Relaxed structures: C10H2Br2O2S2

In C10H2Br2O2S2, every Br atom was replaced by F, Cl or I. Each began in the structure of C10H2Br2O2S2, and the atoms and the lattice relaxed within its symmetry.

C10H2Br2O2S2 (C2/c), relaxed in r2SCAN+D3(BJ) (our DFT code):
{"group": "C2/c", "cell": {"a": 21.646, "b": 5.648, "c": 17.674, "beta": 104.62}, "sites": [["Br", "8f", 0.0124, 0.2858, 0.856], ["Br", "8f", 0.1896, 0.4487, 0.9321], ["C", "8f", 0.0429, 0.4554, 0.1527], ["C", "8f", 0.0787, 0.3499, 0.2188], ["C", "8f", 0.1058, 0.1244, 0.1202], ["C", "8f", 0.1149, 0.1587, 0.2001], ["C", "8f", 0.1355, 0.0643, 0.589], ["C", "8f", 0.1533, 0.0082, 0.755], ["C", "8f", 0.1763, 0.2263, 0.6365], ["C", "8f", 0.1766, 0.3677, 0.5143], ["C", "8f", 0.1895, 0.2061, 0.7214], ["C", "8f", 0.1996, 0.4013, 0.5931], ["H", "8f", 0.0803, 0.4051, 0.2777], ["H", "8f", 0.2314, 0.4568, 0.1192], ["O", "8f", 0.1566, 0.0075, 0.8248], ["O", "8f", 0.2254, 0.3351, 0.7677], ["S", "8f", 0.052, 0.3238, 0.0678], ["S", "8f", 0.127, 0.1247, 0.4921]]}

C10H2Br2O2S2 (C2/c), relaxed in rVV10 (our DFT code):
{"group": "C2/c", "cell": {"a": 21.499, "b": 5.647, "c": 17.608, "beta": 104.87}, "sites": [["Br", "8f", 0.0153, 0.276, 0.8564], ["Br", "8f", 0.1903, 0.4456, 0.9297], ["C", "8f", 0.041, 0.4612, 0.1524], ["C", "8f", 0.0773, 0.3539, 0.219], ["C", "8f", 0.1046, 0.1268, 0.1195], ["C", "8f", 0.1137, 0.1609, 0.2002], ["C", "8f", 0.1347, 0.0627, 0.5882], ["C", "8f", 0.1523, 0.007, 0.7558], ["C", "8f", 0.1757, 0.2264, 0.6365], ["C", "8f", 0.1766, 0.3683, 0.5131], ["C", "8f", 0.189, 0.2063, 0.7221], ["C", "8f", 0.1994, 0.4024, 0.5928], ["H", "8f", 0.0792, 0.4091, 0.2787], ["H", "8f", 0.2314, 0.4543, 0.1194], ["O", "8f", 0.1554, 0.0064, 0.8266], ["O", "8f", 0.2254, 0.3372, 0.7694], ["S", "8f", 0.05, 0.3286, 0.0662], ["S", "8f", 0.1265, 0.1221, 0.49]]}

C10H2Br2O2S2 (C2/c), relaxed in HSE06+D3 (VASP):
{"group": "C2/c", "cell": {"a": 22.25, "b": 5.83, "c": 17.889, "beta": 105.01}, "sites": [["Br", "8f", 0.0082, 0.3255, 0.8548], ["Br", "8f", 0.1879, 0.4554, 0.9355], ["C", "8f", 0.0455, 0.4257, 0.1534], ["C", "8f", 0.0808, 0.324, 0.2186], ["C", "8f", 0.1063, 0.1071, 0.1211], ["C", "8f", 0.1157, 0.139, 0.1999], ["C", "8f", 0.1356, 0.075, 0.5899], ["C", "8f", 0.1543, 0.0209, 0.7542], ["C", "8f", 0.175, 0.367, 0.5161], ["C", "8f", 0.1756, 0.2302, 0.6367], ["C", "8f", 0.1893, 0.2106, 0.7208], ["C", "8f", 0.1981, 0.3992, 0.5938], ["H", "8f", 0.0826, 0.3771, 0.277], ["H", "8f", 0.2295, 0.4639, 0.1195], ["O", "8f", 0.1588, 0.0188, 0.8235], ["O", "8f", 0.225, 0.3346, 0.7662], ["S", "8f", 0.0542, 0.2998, 0.0701], ["S", "8f", 0.1268, 0.1336, 0.4947]]}

C10H2F2O2S2 (C2/c), relaxed in rVV10 (our DFT code):
{"group": "C2/c", "cell": {"a": 22.313, "b": 4.968, "c": 17.212, "beta": 104.6}, "sites": [["C", "8f", 0.0304, 0.4301, 0.148], ["C", "8f", 0.0668, 0.3238, 0.2167], ["C", "8f", 0.0974, 0.0721, 0.1166], ["C", "8f", 0.105, 0.114, 0.1986], ["C", "8f", 0.1327, 0.1222, 0.5856], ["C", "8f", 0.1479, 0.0535, 0.7568], ["C", "8f", 0.1746, 0.296, 0.6358], ["C", "8f", 0.1842, 0.2798, 0.7233], ["C", "8f", 0.1863, 0.4219, 0.5121], ["C", "8f", 0.2051, 0.4728, 0.5927], ["F", "8f", 0.0116, 0.3696, 0.8585], ["F", "8f", 0.2056, 0.4551, 0.9534], ["H", "8f", 0.0675, 0.3909, 0.277], ["H", "8f", 0.2396, 0.3769, 0.1196], ["O", "8f", 0.1556, 0.0309, 0.8297], ["O", "8f", 0.2178, 0.4312, 0.7716], ["S", "8f", 0.0408, 0.2819, 0.0598], ["S", "8f", 0.1316, 0.1636, 0.4854]]}

C10H2F2O2S2 (C2/c), relaxed in HSE06+D3 (VASP):
{"group": "C2/c", "cell": {"a": 22.643, "b": 5.084, "c": 17.351, "beta": 103.61}, "sites": [["C", "8f", 0.0336, 0.4138, 0.148], ["C", "8f", 0.0682, 0.3107, 0.2153], ["C", "8f", 0.0993, 0.0704, 0.1165], ["C", "8f", 0.1061, 0.1089, 0.1969], ["C", "8f", 0.1344, 0.12, 0.5856], ["C", "8f", 0.1479, 0.0536, 0.7538], ["C", "8f", 0.1751, 0.2859, 0.6346], ["C", "8f", 0.1841, 0.2692, 0.7206], ["C", "8f", 0.186, 0.4152, 0.5132], ["C", "8f", 0.205, 0.4601, 0.5922], ["F", "8f", 0.0074, 0.394, 0.858], ["F", "8f", 0.2041, 0.4611, 0.9556], ["H", "8f", 0.068, 0.3743, 0.2746], ["H", "8f", 0.2387, 0.3951, 0.1185], ["O", "8f", 0.1547, 0.0329, 0.8251], ["O", "8f", 0.2169, 0.414, 0.7675], ["S", "8f", 0.0453, 0.2746, 0.0624], ["S", "8f", 0.1331, 0.1679, 0.4881]]}

C10H2Cl2O2S2 (C2/c), relaxed in r2SCAN+D3(BJ) (our DFT code):
{"group": "C2/c", "cell": {"a": 21.301, "b": 5.569, "c": 17.468, "beta": 104.77}, "sites": [["C", "8f", 0.0401, 0.4524, 0.152], ["C", "8f", 0.0767, 0.345, 0.2188], ["C", "8f", 0.1041, 0.1169, 0.1191], ["C", "8f", 0.1133, 0.1512, 0.1999], ["C", "8f", 0.1348, 0.0726, 0.5875], ["C", "8f", 0.1526, 0.0172, 0.7556], ["C", "8f", 0.176, 0.2375, 0.6356], ["C", "8f", 0.1775, 0.3762, 0.5119], ["C", "8f", 0.1892, 0.2185, 0.7216], ["C", "8f", 0.2002, 0.4131, 0.5917], ["Cl", "8f", 0.0109, 0.3075, 0.8548], ["Cl", "8f", 0.1906, 0.4552, 0.9363], ["H", "8f", 0.0785, 0.4018, 0.2783], ["H", "8f", 0.2322, 0.4416, 0.1176], ["O", "8f", 0.1565, 0.0145, 0.8263], ["O", "8f", 0.2254, 0.3499, 0.7685], ["S", "8f", 0.0493, 0.3186, 0.0658], ["S", "8f", 0.1272, 0.1281, 0.4893]]}

C10H2Cl2O2S2 (C2/c), relaxed in rVV10 (our DFT code):
{"group": "C2/c", "cell": {"a": 21.121, "b": 5.582, "c": 17.413, "beta": 104.98}, "sites": [["C", "8f", 0.0382, 0.4566, 0.1517], ["C", "8f", 0.0753, 0.348, 0.219], ["C", "8f", 0.1029, 0.118, 0.1186], ["C", "8f", 0.1121, 0.1525, 0.2002], ["C", "8f", 0.1341, 0.0718, 0.587], ["C", "8f", 0.1517, 0.0165, 0.7565], ["C", "8f", 0.1756, 0.2382, 0.6358], ["C", "8f", 0.1775, 0.3772, 0.5109], ["C", "8f", 0.1889, 0.2189, 0.7225], ["C", "8f", 0.2, 0.4146, 0.5915], ["Cl", "8f", 0.0136, 0.3007, 0.8552], ["Cl", "8f", 0.1909, 0.4523, 0.9346], ["H", "8f", 0.0775, 0.4052, 0.2793], ["H", "8f", 0.2322, 0.4386, 0.1179], ["O", "8f", 0.1555, 0.0135, 0.8283], ["O", "8f", 0.2258, 0.3516, 0.7704], ["S", "8f", 0.0473, 0.3212, 0.0643], ["S", "8f", 0.1268, 0.126, 0.4876]]}

C10H2Cl2O2S2 (C2/c), relaxed in HSE06+D3 (VASP):
{"group": "C2/c", "cell": {"a": 21.958, "b": 5.667, "c": 17.629, "beta": 104.94}, "sites": [["C", "8f", 0.0413, 0.4359, 0.1525], ["C", "8f", 0.0772, 0.3313, 0.2185], ["C", "8f", 0.1034, 0.1092, 0.1196], ["C", "8f", 0.1128, 0.1419, 0.1995], ["C", "8f", 0.1339, 0.0759, 0.588], ["C", "8f", 0.1525, 0.0203, 0.7548], ["C", "8f", 0.1745, 0.2348, 0.6356], ["C", "8f", 0.1755, 0.3719, 0.5134], ["C", "8f", 0.188, 0.2154, 0.7209], ["C", "8f", 0.1983, 0.4063, 0.5922], ["Cl", "8f", 0.0082, 0.331, 0.854], ["Cl", "8f", 0.1889, 0.4639, 0.9393], ["H", "8f", 0.0791, 0.3868, 0.2776], ["H", "8f", 0.2303, 0.4534, 0.118], ["O", "8f", 0.1576, 0.0155, 0.8251], ["O", "8f", 0.2239, 0.3433, 0.767], ["S", "8f", 0.0502, 0.3059, 0.0678], ["S", "8f", 0.1262, 0.1322, 0.4914]]}

C10H2I2O2S2 (C2/c), relaxed in rVV10 (our DFT code):
{"group": "C2/c", "cell": {"a": 22.782, "b": 5.627, "c": 18.105, "beta": 104.93}, "sites": [["C", "8f", 0.0461, 0.4648, 0.1534], ["C", "8f", 0.0806, 0.3559, 0.218], ["C", "8f", 0.1077, 0.1336, 0.1208], ["C", "8f", 0.1161, 0.1657, 0.1995], ["C", "8f", 0.1363, 0.0552, 0.5901], ["C", "8f", 0.1536, 0.0009, 0.7532], ["C", "8f", 0.1758, 0.2181, 0.6367], ["C", "8f", 0.1763, 0.3615, 0.5161], ["C", "8f", 0.1885, 0.1995, 0.7201], ["C", "8f", 0.1985, 0.3929, 0.5939], ["H", "8f", 0.0817, 0.4068, 0.2763], ["H", "8f", 0.23, 0.4673, 0.1203], ["I", "8f", 0.0163, 0.2542, 0.8593], ["I", "8f", 0.1908, 0.441, 0.9241], ["O", "8f", 0.1575, 0.0005, 0.8225], ["O", "8f", 0.2226, 0.3327, 0.7657], ["S", "8f", 0.0558, 0.3364, 0.0696], ["S", "8f", 0.1276, 0.1188, 0.4946]]}

C10H2I2O2S2 (C2/c), relaxed in HSE06+D3 (VASP):
{"group": "C2/c", "cell": {"a": 23.591, "b": 6.0, "c": 18.522, "beta": 106.05}, "sites": [["C", "8f", 0.0565, 0.3965, 0.1537], ["C", "8f", 0.0904, 0.2953, 0.2169], ["C", "8f", 0.1142, 0.0891, 0.1222], ["C", "8f", 0.1236, 0.1172, 0.1988], ["C", "8f", 0.1411, 0.0873, 0.5913], ["C", "8f", 0.1604, 0.0407, 0.7509], ["C", "8f", 0.176, 0.3715, 0.518], ["C", "8f", 0.1789, 0.241, 0.6361], ["C", "8f", 0.1925, 0.2258, 0.7178], ["C", "8f", 0.1989, 0.4046, 0.5935], ["H", "8f", 0.0921, 0.3433, 0.2737], ["H", "8f", 0.2285, 0.4613, 0.1183], ["I", "8f", 0.0017, 0.3426, 0.8567], ["I", "8f", 0.1862, 0.4405, 0.9294], ["O", "8f", 0.1655, 0.0412, 0.8181], ["O", "8f", 0.2257, 0.3503, 0.7615], ["S", "8f", 0.0647, 0.2775, 0.0731], ["S", "8f", 0.1309, 0.1429, 0.4988]]}
